Hexagonal Zr2PtPdAl2 from first principles

Zr2PtPdAl2 was built from Zr2PtPdGa2 (P-6m2) by replacing Ga by Al.

Method
PBEsol: plane-wave DFT (our DFT code), gave the structure
PET-OMAD-S: machine-learned potential, relaxed for itself

Computing times, on virtual CPUs of a shared AMD EPYC server
Method | k-points | One run
PBEsol (our DFT code) | 10×10×6 | 43 s on 1 CPU
r2SCAN (our DFT code) | 10×10×6 | 29 s on 1 CPU
mBEEF (VASP) | 10×10×6 | not given
HSE06 (our DFT code) | 8×8×5 | 61 s on 4 CPUs
HISS+SOC (our DFT code) | 8×8×5 | 2.6 min on 12 CPUs
PET-OMAD-S | n/a | under 1 s on 1 CPU
PBEsol+DMFT (w2dynamics) | 12×12×8 | not given
One run is the wall time to compute the 6-atom cell from scratch, at fixed geometry with those k-points, plus any analysis of its bands, orbitals and charges, which differs between methods. DMFT's k-points and times are for primitive cells, which can have fewer atoms, and one run covers its bands and all the iterations of its loop.

The plasma energy is the unscreened one, from the bands' slopes on the Fermi surface, which was sampled on a fine grid of its own, and not on the k-mesh. It is not the plasmon's energy, which is shifted by transitions between bands. Among metals that have been measured, Drude fits to optical data mostly come within 10% of such values for simple and noble metals. They are up to about 40% lower for transition metals and their compounds, and lower still for strongly correlated ones. The mean over directions is a root mean square, and can be far from the value in any one direction: here the values in the basal plane and along c differ by a factor of up to 2.2. Spin-orbit coupling can matter with Pt: in tests on metals with 5d elements, it lowered the plasma energy by 5% typically and 17% at most. The product ρλ of resistivity and mean free path follows from the Fermi surface alone, which was sampled on a fine grid of its own, and not on the k-mesh. It assumes one mean free path λ for all electrons, and gives neither ρ nor λ by itself. The smaller it is, the less resistivity a thin film's or wire's surfaces add. As a guide to real films it is rough: among metals that have been measured, fits to resistivity against thickness match it for some, and are larger for most, at times tenfold. The mean over directions is a harmonic one, and can be far from the value in any one direction: here the values in the basal plane and along c differ by a factor of up to 4.3. Spin-orbit coupling can matter with Pt: in tests on W and Pt, it raised ρλ by 10 to 25%.

Structure
data_Zr2PtPdAl2
_symmetry_space_group_name_H-M 'P-6m2'
_symmetry_Int_Tables_number 187
_cell_length_a 4.525
_cell_length_b 4.525
_cell_length_c 5.684
_cell_angle_alpha 90
_cell_angle_beta 90
_cell_angle_gamma 120
loop_
_atom_site_label
_atom_site_fract_x
_atom_site_fract_y
_atom_site_fract_z
Al1 0.3333 0.6667 0.5
Al2 0.6667 0.3333 0
Zr1 0 0 0.2512
Pd1 0.3333 0.6667 0
Pt1 0.6667 0.3333 0.5

Stability
At 0 K, PBEsol finds no imaginary vibration in a supercell of 192 atoms, though PET-OMAD-S finds a vibration that is very soft or unstable.

Properties
Formation energy (eV/atom): PBEsol gives −0.861, PET-OMAD-S gives −0.857
Volume per atom (Å³): PBEsol gives 16.80, PET-OMAD-S gives 16.82
Drude plasma energy (mean over directions), in eV: PBEsol gives 5.09
Resistivity times mean free path, ρλ (mean over directions), in 10⁻¹⁶ Ω m²: PBEsol gives 10.7

It has no band gap in PBEsol. It has none in HSE06 or HISS+SOC either. Dynamical mean-field theory (PBEsol+DMFT in w2dynamics; U = 5.1 eV and J = 0.7 eV on Pd d) describes the paramagnet at 600 K. Such results depend on U and J. The paramagnet is a Fermi liquid. It has a mass enhancement of 1.0 and no large unscreened d moment.